Relaxed structures: Co5PtAl6

One point defect at a time was put into Co5PtAl6: Co vacancy (site 2 of 3); Al-on-Co antisite (site 3 of 3). The perfect cell has 36 atoms. Its lattice was held, and the atoms relaxed.

A neutral Co vacancy (site 2 of 3) in Co5PtAl6 (Cmmm), 36-atom cell, spin-polarized, relaxed in PBEsol:
35
Lattice="-4.051 0 5.7544 6.0766 -6.0761 0 6.0766 6.0761 0" pbc="T T T"
Co 6.063 -2.012 0.032
Co 4.07 0.032 0.007
Co 8.102 0.016 0
Co 2.026 1.984 0
Co 10.151 1.992 0.006
Al 2.022 -0.099 1.319
Al 10.131 -0.001 1.347
Al 6.077 -3.996 1.416
Al 3.994 -2.08 1.384
Al 8.106 -2.09 1.394
Al 6.078 0.01 1.371
Al 4.054 2.086 1.394
Al 8.1 2.157 1.364
Al 6.133 3.996 1.351
Co 4.062 4.062 2.802
Co 4.042 -4.063 2.878
Co 6.077 -2.013 2.877
Pt 0 -0.017 2.877
Pt 4.039 0.01 2.884
Pt 8.114 0.01 2.871
Co 2.035 2.013 2.876
Co 6.077 2.037 2.877
Co 2.015 -2.015 2.952
Al 0 2.08 4.339
Al 2.023 -3.99 4.361
Al -0.056 -2.08 4.404
Al 4.047 -2.09 4.36
Al -2.022 -0.099 4.436
Al 2.022 -0.001 4.407
Al 6.075 0.01 4.383
Al 4.053 2.157 4.39
Al 2.083 3.996 4.37
Co 2.007 -6.044 5.748
Co 6.09 -2.012 5.722
Co 2.002 1.992 5.749

A neutral Co vacancy (site 2 of 3) in Co5PtAl6 (Cmmm), 36-atom cell, spin-polarized, relaxed in r2SCAN (doubtful):
35
Lattice="-4.0622 0 5.7852 6.0933 -6.0913 0 6.0933 6.0913 0" pbc="T T T"
Co 6.075 -6.074 0
Co 6.072 -2.017 0.024
Co 4.081 0.018 0
Co 8.124 0.021 0
Co 2.031 1.99 0
Co 6.067 2.002 0.001
Al 2.028 -0.063 1.342
Al 6.1 -4.004 1.427
Al 4.022 -2.091 1.402
Al 8.126 -2.096 1.405
Al 6.098 0.007 1.383
Al 10.154 0.002 1.363
Al 4.058 2.092 1.41
Al 8.122 2.143 1.385
Al 6.134 4 1.379
Co 4.07 4.074 2.832
Co 4.051 -4.069 2.877
Co 6.093 -2.018 2.893
Pt 0 -0.018 2.893
Pt 4.053 0.002 2.886
Pt 8.134 0.002 2.899
Co 2.042 2.023 2.908
Co 6.093 2.042 2.893
Co 2.023 -2.017 2.953
Al 2.035 -3.999 4.376
Al -0.04 -2.091 4.406
Al 4.061 -2.096 4.38
Al -2.028 -0.063 4.443
Al 2.033 0.002 4.422
Al 6.088 0.007 4.403
Al -0.006 2.087 4.358
Al 4.064 2.143 4.4
Al 2.072 4 4.383
Co 6.114 -2.017 5.762
Co 6.119 2.002 5.784

A neutral Al-on-Co antisite (site 3 of 3) in Co5PtAl6 (Cmmm), 36-atom cell, spin-polarized, relaxed in PBEsol:
36
Lattice="-4.051 0 5.7544 6.0766 -6.0761 0 6.0766 6.0761 0" pbc="T T T"
Co 10.128 -2.01 0
Co 4.051 0.007 0
Co 6.068 2.029 0.017
Co 10.128 1.999 0
Co 6.071 6.054 0.012
Co 2.003 -2.005 0.062
Al 4.143 -2.086 1.346
Al 2.025 0.087 1.308
Al 8.101 1.998 1.325
Al 6.077 -3.988 1.418
Al 8.096 -2.09 1.405
Al 6.073 0 1.367
Al 10.132 0.006 1.366
Al 4.052 2.082 1.414
Al 5.994 3.99 1.364
Co 4.007 -4.022 2.869
Al 2.026 -2.047 2.877
Co 6.088 -2.011 2.883
Pt 0.026 -0.026 2.882
Pt 4.025 -0.026 2.873
Pt 8.102 -0.008 2.877
Co 2.026 2.023 2.877
Co 6.12 2.054 2.886
Co 4.04 4.065 2.872
Al 0 2.082 4.34
Al 4.051 2.089 4.336
Al 2.031 3.986 4.35
Al 2.027 -4.078 4.429
Al -0.092 -2.086 4.409
Al 4.134 -2.087 4.391
Al -2.022 0 4.387
Al 6.072 0.006 4.388
Al 2.026 0.087 4.447
Co 4.06 -4.047 5.738
Co 2.048 -2.005 5.693
Co 4.057 -0.022 5.742

A neutral Al-on-Co antisite (site 3 of 3) in Co5PtAl6 (Cmmm), 36-atom cell, spin-polarized, relaxed in r2SCAN (doubtful):
36
Lattice="-4.0622 0 5.7852 6.0933 -6.0913 0 6.0933 6.0913 0" pbc="T T T"
Co 10.155 -2.017 0
Co 4.062 0.009 0
Co 6.084 2.038 0.027
Co 10.155 2.004 0
Co 6.087 6.065 0.024
Co 2.009 -2.011 0.098
Al 4.167 -2.089 1.342
Al 2.031 0.105 1.315
Al 8.123 1.985 1.323
Al 6.098 -3.997 1.416
Al 8.122 -2.096 1.407
Al 6.095 -0.002 1.365
Al 10.154 0 1.37
Al 4.058 2.092 1.418
Al 5.994 4.001 1.37
Co 4.009 -4.023 2.881
Al 2.031 -2.061 2.893
Co 6.097 -2.016 2.883
Pt 0.022 -0.026 2.901
Pt 4.04 -0.026 2.884
Pt 8.124 -0.008 2.893
Co 2.031 2.025 2.893
Co 6.147 2.069 2.904
Co 4.059 4.076 2.903
Al -0.105 -2.089 4.443
Al 4.162 -2.091 4.415
Al -2.032 -0.002 4.42
Al 6.094 0 4.415
Al 0.004 2.092 4.367
Al 4.058 2.094 4.369
Al 2.033 3.995 4.379
Al 2.033 -4.106 4.462
Al 2.031 0.105 4.47
Co 2.054 -2.011 5.688
Co 4.071 -4.054 5.758
Co 4.068 -0.026 5.761
